Relaxed structures: Ge2Si

One point defect at a time was put into Ge2Si: Si vacancy (site 1 of 2); Si-on-Ge antisite (next to 4 Ge); Ge vacancy (next to 4 Si). The perfect cell has 24 atoms. Its lattice was held, and the atoms relaxed.

Ge2Si (Pmn21), relaxed in r2SCAN (VASP):
{"group": "Pmn2_1", "cell": {"a": 3.952, "b": 11.862, "c": 5.577}, "sites": [["Ge", "2a", 0, 0.0827, 0.7468], ["Ge", "2a", 0, 0.4134, 0.7568], ["Ge", "2a", 0, 0.5851, 0.0009], ["Ge", "2a", 0, 0.7541, 0.7461], ["Si", "2a", 0, 0.2469, 0.0002], ["Si", "2a", 0, 0.918, 0.9993]]}

A neutral Si vacancy (site 1 of 2) in Ge2Si (Pmn21), 24-atom cell, relaxed in r2SCAN (VASP):
23
Lattice="-3.9516 0 -5.5767 3.9516 0 -5.5767 0 -11.8619 0" pbc="T T T"
Ge -0.026 -6.989 -9.834
Ge -0.025 -2.881 -9.764
Ge 0.029 -10.878 -9.629
Si -1.976 -10.889 -8.314
Ge -1.976 -6.962 -8.346
Si -1.976 -2.903 -8.345
Ge 1.976 -9.283 -7.058
Ge 1.976 -4.888 -7.09
Ge -1.976 -4.901 -7.017
Ge 1.976 -0.691 -7.042
Ge -1.976 -8.959 -6.899
Ge -1.976 -0.965 -6.903
Si 0.031 -9.01 -5.569
Si 3.921 -9.01 -5.569
Ge 0.021 -4.917 -5.585
Ge 3.931 -4.917 -5.585
Si 0.027 -0.896 -5.562
Si 3.925 -0.896 -5.562
Ge 0.026 -6.989 -4.257
Ge 0.025 -2.881 -4.187
Ge -0.029 -10.878 -4.053
Ge -1.976 -7.079 -2.804
Si -1.976 -2.791 -2.815

A neutral Si vacancy (site 1 of 2) in Ge2Si (Pmn21), 24-atom cell, relaxed in PBE (GPAW):
23
Lattice="-4.006 0 -5.6487 4.006 0 -5.6487 0 -12.0277 0" pbc="T T T"
Ge -0.025 -7.093 -9.97
Ge -0.023 -2.913 -9.889
Ge 0.066 -11.026 -9.729
Ge -2.003 -7.065 -8.46
Si -2.003 -2.935 -8.456
Si -2.003 -11.041 -8.433
Ge 2.003 -9.444 -7.157
Ge 2.003 -4.957 -7.191
Ge -2.003 -4.966 -7.119
Ge 2.003 -0.688 -7.124
Ge -2.003 -9.092 -6.987
Ge -2.003 -0.972 -6.991
Ge 0.02 -4.981 -5.662
Ge 3.986 -4.981 -5.662
Si 0.031 -9.147 -5.643
Si 3.974 -9.147 -5.643
Si 0.022 -0.896 -5.627
Si 3.984 -0.896 -5.627
Ge 0.025 -7.093 -4.322
Ge 0.023 -2.913 -4.24
Ge -0.066 -11.026 -4.08
Ge -2.003 -7.192 -2.841
Si -2.003 -2.821 -2.844

A neutral Si-on-Ge antisite (next to 4 Ge) in Ge2Si (Pmn21), 24-atom cell, relaxed in r2SCAN (VASP):
24
Lattice="-3.9516 0 -5.5767 3.9516 0 -5.5767 0 -11.8619 0" pbc="T T T"
Si 0 -0.973 -11.151
Ge 0.029 -6.959 -9.772
Ge -0.002 -10.877 -9.746
Ge -0.002 -2.921 -9.742
Si -1.976 -10.887 -8.362
Si 1.976 -10.876 -8.362
Ge 1.976 -8.906 -6.963
Ge -1.976 -4.904 -7.007
Ge 1.976 -4.942 -7.023
Ge -1.976 -0.98 -6.955
Ge 1.976 -0.981 -6.959
Ge -1.976 -8.944 -6.947
Si 0 -8.922 -5.577
Ge 0 -4.932 -5.581
Si 0 -0.973 -5.574
Ge 0.002 -10.877 -4.169
Ge -0.029 -6.959 -4.195
Ge 0.002 -2.921 -4.165
Si -1.976 -6.941 -2.792
Ge 1.976 -6.941 -2.792
Si -1.976 -2.943 -2.79
Si 1.976 -2.93 -2.79
Si 0 -8.922 0
Ge 0 -4.932 -0.004

A neutral Si-on-Ge antisite (next to 4 Ge) in Ge2Si (Pmn21), 24-atom cell, relaxed in PBE (GPAW):
24
Lattice="-4.006 0 -5.6487 4.006 0 -5.6487 0 -12.0277 0" pbc="T T T"
Si 0 -0.984 -11.294
Ge -0.002 -11.03 -9.87
Ge 0.031 -7.06 -9.899
Ge -0.002 -2.958 -9.866
Si -2.003 -11.041 -8.469
Si 2.003 -11.028 -8.47
Ge 2.003 -9.032 -7.052
Ge -2.003 -4.969 -7.1
Ge 2.003 -5.011 -7.118
Ge -2.003 -9.072 -7.035
Ge -2.003 -0.993 -7.043
Ge 2.003 -0.994 -7.048
Ge 0 -5 -5.654
Si 0 -9.051 -5.649
Si 0 -0.984 -5.646
Ge -0.031 -7.06 -4.25
Ge 0.002 -11.03 -4.221
Ge 0.002 -2.958 -4.217
Si -2.003 -7.04 -2.829
Ge 2.003 -7.039 -2.829
Si -2.003 -2.982 -2.827
Si 2.003 -2.967 -2.826
Si 0 -9.051 0
Ge 0 -5 -0.005

A neutral Ge vacancy (next to 4 Si) in Ge2Si (Pmn21), 24-atom cell, relaxed in r2SCAN (VASP):
23
Lattice="-3.9516 0 -5.5767 3.9516 0 -5.5767 0 -11.8619 0" pbc="T T T"
Ge -0.019 -7.023 -9.901
Ge -0.02 -11.009 -9.82
Ge 0.039 -3.019 -9.68
Ge 1.976 -4.609 -7.247
Ge 1.976 -9.051 -7.077
Ge -1.976 -9.041 -7.021
Ge -1.976 -4.988 -7.018
Si 1.976 -1.21 -7.034
Ge -1.976 -1.089 -6.971
Si 0.014 -9.036 -5.644
Ge 0.05 -4.937 -5.645
Ge 3.902 -4.937 -5.645
Si 0.04 -1.133 -5.631
Si 3.912 -1.133 -5.631
Ge 0.019 -7.023 -4.324
Ge 0.02 -11.009 -4.244
Ge -0.039 -3.019 -4.103
Si -1.976 -11.116 -2.854
Ge -1.976 -6.895 -2.857
Si 1.976 -11.007 -2.829
Ge 1.976 -7.014 -2.837
Si 1.976 -3.027 -2.808
Si -0.014 -9.036 -0.067

A neutral Ge vacancy (next to 4 Si) in Ge2Si (Pmn21), 24-atom cell, relaxed in PBE (GPAW):
23
Lattice="-4.006 0 -5.6487 4.006 0 -5.6487 0 -12.0277 0" pbc="T T T"
Ge -0.016 -7.125 -10.035
Ge -0.02 -11.17 -9.944
Ge 0.07 -3.063 -9.788
Ge 2.003 -4.63 -7.36
Ge 2.003 -9.18 -7.167
Ge -2.003 -9.173 -7.113
Ge -2.003 -5.055 -7.114
Si 2.003 -1.215 -7.107
Ge -2.003 -1.111 -7.063
Si 0.013 -9.17 -5.717
Ge 0.055 -5.001 -5.724
Ge 3.951 -5.001 -5.724
Si 0.039 -1.155 -5.702
Si 3.967 -1.155 -5.702
Ge 0.016 -7.125 -4.386
Ge 0.02 -11.17 -4.296
Ge -0.07 -3.063 -4.139
Si -2.003 -11.278 -2.884
Si 2.003 -11.168 -2.866
Ge 2.003 -7.115 -2.88
Ge -2.003 -6.978 -2.887
Si 2.003 -3.07 -2.858
Si -0.013 -9.17 -0.069
